Relaxed structures: TaSiC2

Biaxial strain was applied to TaSiC2 in the (0001) plane. Positive strain is tensile. Indices refer to the conventional cell of the ordered crystal (P3m1). The atoms and the rest of the lattice relaxed, so that the only stress is the imposed one.

TaSiC2 (P3m1), -2.4% biaxial strain in the (0001) plane, relaxed in PBEsol (VASP):
{"group": "P3m1", "cell": {"a": 3.117, "c": 16.699}, "sites": [["C", "1a", 0, 0, 0.38], ["C", "1a", 0, 0, 0.8627], ["C", "1b", "1/3", "2/3", 0.0467], ["C", "1b", "1/3", "2/3", 0.7124], ["C", "1c", "2/3", "1/3", 0.1949], ["C", "1c", "2/3", "1/3", 0.5632], ["Si", "1b", "1/3", "2/3", 0.1632], ["Si", "1b", "1/3", "2/3", 0.8273], ["Si", "1c", "2/3", "1/3", 0.6765], ["Ta", "1a", 0, 0, 0.5033], ["Ta", "1a", 0, 0, 0.9912], ["Ta", "1c", "2/3", "1/3", 0.3247]]}

TaSiC2 (P3m1), -1.2% biaxial strain in the (0001) plane, relaxed in PBEsol (VASP):
{"group": "P3m1", "cell": {"a": 3.155, "c": 16.588}, "sites": [["C", "1a", 0, 0, 0.3791], ["C", "1a", 0, 0, 0.8628], ["C", "1b", "1/3", "2/3", 0.0462], ["C", "1b", "1/3", "2/3", 0.7119], ["C", "1c", "2/3", "1/3", 0.1951], ["C", "1c", "2/3", "1/3", 0.562], ["Si", "1b", "1/3", "2/3", 0.1639], ["Si", "1b", "1/3", "2/3", 0.8277], ["Si", "1c", "2/3", "1/3", 0.6762], ["Ta", "1a", 0, 0, 0.5033], ["Ta", "1a", 0, 0, 0.9921], ["Ta", "1c", "2/3", "1/3", 0.3258]]}

TaSiC2 (P3m1), +1.2% biaxial strain in the (0001) plane, relaxed in PBEsol (VASP):
{"group": "P3m1", "cell": {"a": 3.232, "c": 16.371}, "sites": [["C", "1a", 0, 0, 0.3773], ["C", "1a", 0, 0, 0.8632], ["C", "1b", "1/3", "2/3", 0.0453], ["C", "1b", "1/3", "2/3", 0.7112], ["C", "1c", "2/3", "1/3", 0.1958], ["C", "1c", "2/3", "1/3", 0.5594], ["Si", "1b", "1/3", "2/3", 0.1648], ["Si", "1b", "1/3", "2/3", 0.8284], ["Si", "1c", "2/3", "1/3", 0.6756], ["Ta", "1a", 0, 0, 0.5034], ["Ta", "1a", 0, 0, 0.9938], ["Ta", "1c", "2/3", "1/3", 0.328]]}

TaSiC2 (P3m1), +2.4% biaxial strain in the (0001) plane, relaxed in PBEsol (VASP):
{"group": "P3m1", "cell": {"a": 3.27, "c": 16.261}, "sites": [["C", "1a", 0, 0, 0.3765], ["C", "1a", 0, 0, 0.8635], ["C", "1b", "1/3", "2/3", 0.0448], ["C", "1b", "1/3", "2/3", 0.7109], ["C", "1c", "2/3", "1/3", 0.1962], ["C", "1c", "2/3", "1/3", 0.5581], ["Si", "1b", "1/3", "2/3", 0.1652], ["Si", "1b", "1/3", "2/3", 0.8287], ["Si", "1c", "2/3", "1/3", 0.6751], ["Ta", "1a", 0, 0, 0.5035], ["Ta", "1a", 0, 0, 0.9947], ["Ta", "1c", "2/3", "1/3", 0.329]]}

TaSiC2 (P3m1), +2.4% biaxial strain in the (0001) plane, other dimensions held, relaxed in PBEsol (VASP):
{"group": "P3m1", "cell": {"a": 3.27, "c": 16.478}, "sites": [["C", "1a", 0, 0, 0.377], ["C", "1a", 0, 0, 0.8636], ["C", "1b", "1/3", "2/3", 0.0448], ["C", "1b", "1/3", "2/3", 0.7109], ["C", "1c", "2/3", "1/3", 0.1966], ["C", "1c", "2/3", "1/3", 0.5584], ["Si", "1b", "1/3", "2/3", 0.1649], ["Si", "1b", "1/3", "2/3", 0.8284], ["Si", "1c", "2/3", "1/3", 0.6749], ["Ta", "1a", 0, 0, 0.5034], ["Ta", "1a", 0, 0, 0.9943], ["Ta", "1c", "2/3", "1/3", 0.329]]}
